Computed properties of Co3Pd3In2Bi2 (Pmm2)

This crystal was modelled from Co3Ag3In2Bi2 (Pmm2; itself made from Ni3InSb by substitution) by replacing Ag by Pd.

The DFT code relaxed the cell in PBEsol, with the DFT code's soft PAW datasets, plane waves to 420 eV, Gaussian smearing of 0.1 eV. That geometry also served for r2SCAN. A copy was also relaxed with the machine-learned potential PET-OMat-S.

Computing times, on virtual CPUs of a shared Intel Xeon (Granite Rapids) server
Method | k-points | One run
PBEsol | 7×6×4 | 2.1 min on 8 CPUs
r2SCAN | 7×6×4 | 5.6 min on 4 CPUs
PET-OMat-S | n/a | under 1 s on 1 CPU
One run is the wall time to compute the 10-atom cell from scratch, at fixed geometry with those k-points, plus any analysis of its bands, orbitals and charges, which differs between methods.

The density of states is a broadened average over interpolated bands, and can be 20% or more from the value at the Fermi level itself. Bulk Co3Pd3In2Bi2 was computed with parallel spins. At its relaxed geometry under PBEsol, the lower of two antiparallel starts ends within 15 meV per magnetic atom, so the true order is left open.

Property | PBEsol | PET-OMat-S | r2SCAN
Formation energy (eV/atom) | 0.062 | 0.066 | n/a
Spin moment per atom (μB) | 0.26 | n/a | 0.31
Volume per atom (Å³) | 17.69 | 18.70 | n/a
Bulk modulus (GPa) | n/a | 97 | n/a
Density of states at E_F (states/eV per atom) | 0.75 | n/a | 0.57

It has no band gap in PBEsol, and the states at the Fermi level are mainly Co d.

At 0 K, PET-OMat-S finds no imaginary vibration in a supercell of 40 atoms. In PBEsol it is unstable against its elements.

Orthorhombic, Pmm2 (No. 25), with a = 4.386 Å, b = 5.299 Å, c = 7.611 Å
Co 2g (0, 0.229, 0.664), 1d (1/2, 1/2, 0.497)
Pd 1b (0, 1/2, 0.001), 2h (1/2, 0.247, 0.171)
In 1a (0, 0, 0.989), 1c (1/2, 0, 0.509)
Bi 1d (1/2, 1/2, 0.813), 1b (0, 1/2, 0.354)